Relaxed structures: CsPbBrCl2

A uniaxial stress strained CsPbBrCl2 along [001]. Positive strain is tensile. The atoms and the rest of the lattice relaxed, so that the only stress is the imposed one.

CsPbBrCl2 (P4/mmm), +0.75% uniaxial strain along [001], relaxed in PBEsol (VASP):
{"group": "P4/mmm", "cell": {"a": 5.613, "c": 5.946}, "sites": [["Br", "1b", 0, 0, 0.5], ["Cl", "2f", 0, 0.5, 0], ["Cs", "1d", 0.5, 0.5, 0.5], ["Pb", "1a", 0, 0, 0]]}

CsPbBrCl2 (P4/mmm), +1.5% uniaxial strain along [001], relaxed in PBEsol (VASP):
{"group": "P4/mmm", "cell": {"a": 5.609, "c": 5.991}, "sites": [["Br", "1b", 0, 0, 0.5], ["Cl", "2f", 0, 0.5, 0], ["Cs", "1d", 0.5, 0.5, 0.5], ["Pb", "1a", 0, 0, 0]]}

CsPbBrCl2 (P4/mmm), +2.25% uniaxial strain along [001], relaxed in PBEsol (VASP):
{"group": "P4/mmm", "cell": {"a": 5.604, "c": 6.035}, "sites": [["Br", "1b", 0, 0, 0.5], ["Cl", "2f", 0, 0.5, 0], ["Cs", "1d", 0.5, 0.5, 0.5], ["Pb", "1a", 0, 0, 0]]}

CsPbBrCl2 (P4/mmm), +2.25% uniaxial strain along [001], other dimensions held, relaxed in PBEsol (VASP):
{"group": "P4/mmm", "cell": {"a": 5.617, "c": 6.035}, "sites": [["Br", "1b", 0, 0, 0.5], ["Cl", "2f", 0, 0.5, 0], ["Cs", "1d", 0.5, 0.5, 0.5], ["Pb", "1a", 0, 0, 0]]}
